Relaxed structures: Cu8In

In Cu8In, a fraction x of the Cu atoms was replaced by Au. Every composition used one cell of 9 atoms with 8 of these sites, and the atoms and the lattice relaxed.

Cu8In (I4/mmm), relaxed in PBEsol (our DFT code):
{"group": "I4/mmm", "cell": {"a": 7.77, "c": 3.681}, "sites": [["Cu", "8h", 0.1747, 0.1747, 0.5], ["Cu", "8i", 0, 0.3407, 0], ["In", "2a", 0, 0, 0]]}

Cu8In (I4/mmm), relaxed in SOGGA (VASP):
{"group": "I4/mmm", "cell": {"a": 7.747, "c": 3.673}, "sites": [["Cu", "8h", 0.1745, 0.1745, 0.5], ["Cu", "8i", 0, 0.3406, 0], ["In", "2a", 0, 0, 0]]}

Cu8In (I4/mmm), relaxed in r2SCAN+rVV10+SOC (our DFT code):
{"group": "I4/mmm", "cell": {"a": 7.76, "c": 3.688}, "sites": [["Cu", "8h", 0.1747, 0.1747, 0.5], ["Cu", "8i", 0, 0.3409, 0], ["In", "2a", 0, 0, 0]]}

Cu8In (I4/mmm), relaxed in HSE06 (our DFT code):
{"group": "I4/mmm", "cell": {"a": 7.903, "c": 3.759}, "sites": [["Cu", "8h", 0.1743, 0.1743, 0.5], ["Cu", "8i", 0, 0.3405, 0], ["In", "2a", 0, 0, 0]]}

Cu8In (I4/mmm), relaxed in HISS (our DFT code):
{"group": "I4/mmm", "cell": {"a": 7.884, "c": 3.757}, "sites": [["Cu", "8h", 0.174, 0.174, 0.5], ["Cu", "8i", 0, 0.3403, 0], ["In", "2a", 0, 0, 0]]}

Cu5Au3In (Imm2), relaxed in PBEsol (our DFT code):
{"group": "Imm2", "cell": {"a": 3.681, "b": 8.423, "c": 8.335}, "sites": [["Au", "2a", 0, 0, 0.3397], ["Au", "4d", 0, 0.3288, 0.3273], ["Cu", "2a", 0, 0, 0.6557], ["Cu", "4d", 0, 0.3197, 0.6639], ["Cu", "4d", 0, 0.3401, 0.0063], ["In", "2a", 0, 0, 0.0096]]}

Cu5Au3In (Imm2), relaxed in SOGGA (VASP):
{"group": "Imm2", "cell": {"a": 3.677, "b": 8.369, "c": 8.293}, "sites": [["Au", "2a", 0, 0, 0.3397], ["Au", "4d", 0, 0.3289, 0.3271], ["Cu", "2a", 0, 0, 0.6562], ["Cu", "4d", 0, 0.3211, 0.6648], ["Cu", "4d", 0, 0.3396, 0.0057], ["In", "2a", 0, 0, 0.0088]]}

Cu5Au3In (Imm2), relaxed in HISS (our DFT code):
{"group": "Imm2", "cell": {"a": 3.803, "b": 8.433, "c": 8.372}, "sites": [["Au", "2a", 0, 0, 0.3383], ["Au", "4d", 0, 0.3295, 0.3281], ["Cu", "2a", 0, 0, 0.6566], ["Cu", "4d", 0, 0.3226, 0.6669], ["Cu", "4d", 0, 0.3394, 0.0044], ["In", "2a", 0, 0, 0.0066]]}

Cu3Au5In (Imm2), relaxed in PBEsol (our DFT code):
{"group": "Imm2", "cell": {"a": 3.991, "b": 8.366, "c": 8.445}, "sites": [["Au", "2a", 0, 0, 0.6452], ["Au", "4d", 0, 0.3227, 0.3376], ["Au", "4d", 0, 0.3341, 0.6748], ["Cu", "2a", 0, 0, 0.3386], ["Cu", "4d", 0, 0.3454, 0.9959], ["In", "2a", 0, 0, 0.9998]]}

Cu3Au5In (Imm2), relaxed in SOGGA (VASP):
{"group": "Imm2", "cell": {"a": 3.981, "b": 8.321, "c": 8.385}, "sites": [["Au", "2a", 0, 0, 0.6462], ["Au", "4d", 0, 0.3232, 0.3368], ["Au", "4d", 0, 0.334, 0.6745], ["Cu", "2a", 0, 0, 0.3383], ["Cu", "4d", 0, 0.3445, 0.9965], ["In", "2a", 0, 0, 0]]}

Cu3Au5In (Imm2), relaxed in r2SCAN+rVV10+SOC (our DFT code):
{"group": "Imm2", "cell": {"a": 3.985, "b": 8.37, "c": 8.461}, "sites": [["Au", "2a", 0, 0, 0.6447], ["Au", "4d", 0, 0.3224, 0.338], ["Au", "4d", 0, 0.3342, 0.6748], ["Cu", "2a", 0, 0, 0.3387], ["Cu", "4d", 0, 0.3455, 0.9957], ["In", "2a", 0, 0, 0.9996]]}

Cu3Au5In (Imm2), relaxed in HSE06 (our DFT code):
{"group": "Imm2", "cell": {"a": 4.064, "b": 8.442, "c": 8.525}, "sites": [["Au", "2a", 0, 0, 0.6465], ["Au", "4d", 0, 0.3231, 0.3366], ["Au", "4d", 0, 0.3339, 0.6742], ["Cu", "2a", 0, 0, 0.3379], ["Cu", "4d", 0, 0.3436, 0.9971], ["In", "2a", 0, 0, 0.9997]]}

Cu3Au5In (Imm2), relaxed in HISS (our DFT code):
{"group": "Imm2", "cell": {"a": 4.06, "b": 8.424, "c": 8.506}, "sites": [["Au", "2a", 0, 0, 0.6476], ["Au", "4d", 0, 0.3236, 0.3363], ["Au", "4d", 0, 0.3339, 0.6736], ["Cu", "2a", 0, 0, 0.3379], ["Cu", "4d", 0, 0.343, 0.9973], ["In", "2a", 0, 0, 0.0001]]}

Cu2Au6In (Immm), relaxed in SOGGA (VASP):
{"group": "Immm", "cell": {"a": 3.767, "b": 8.669, "c": 8.831}, "sites": [["Au", "4i", 0, 0, 0.3432], ["Au", "8l", 0, 0.3262, 0.3379], ["Cu", "4g", 0, 0.3411, 0], ["In", "2a", 0, 0, 0]]}

Cu2Au6In (Immm), relaxed in HISS (our DFT code):
{"group": "Immm", "cell": {"a": 3.826, "b": 8.823, "c": 8.937}, "sites": [["Au", "4i", 0, 0, 0.3429], ["Au", "8l", 0, 0.3265, 0.3379], ["Cu", "4g", 0, 0.3402, 0], ["In", "2a", 0, 0, 0]]}

Au8In (I4/mmm), relaxed in PBEsol (our DFT code):
{"group": "I4/mmm", "cell": {"a": 8.709, "c": 4.128}, "sites": [["Au", "8h", 0.167, 0.167, 0.5], ["Au", "8i", 0, 0.3338, 0], ["In", "2a", 0, 0, 0]]}

Au8In (I4/mmm), relaxed in SOGGA (VASP):
{"group": "I4/mmm", "cell": {"a": 8.66, "c": 4.106}, "sites": [["Au", "8h", 0.167, 0.167, 0.5], ["Au", "8i", 0, 0.3338, 0], ["In", "2a", 0, 0, 0]]}

Au8In (I4/mmm), relaxed in r2SCAN+rVV10+SOC (our DFT code):
{"group": "I4/mmm", "cell": {"a": 8.715, "c": 4.131}, "sites": [["Au", "8h", 0.1667, 0.1667, 0.5], ["Au", "8i", 0, 0.3336, 0], ["In", "2a", 0, 0, 0]]}

Au8In (I4/mmm), relaxed in HSE06 (our DFT code):
{"group": "I4/mmm", "cell": {"a": 8.791, "c": 4.177}, "sites": [["Au", "8h", 0.1669, 0.1669, 0.5], ["Au", "8i", 0, 0.3337, 0], ["In", "2a", 0, 0, 0]]}

Au8In (I4/mmm), relaxed in HISS (our DFT code):
{"group": "I4/mmm", "cell": {"a": 8.773, "c": 4.172}, "sites": [["Au", "8h", 0.1667, 0.1667, 0.5], ["Au", "8i", 0, 0.3335, 0], ["In", "2a", 0, 0, 0]]}
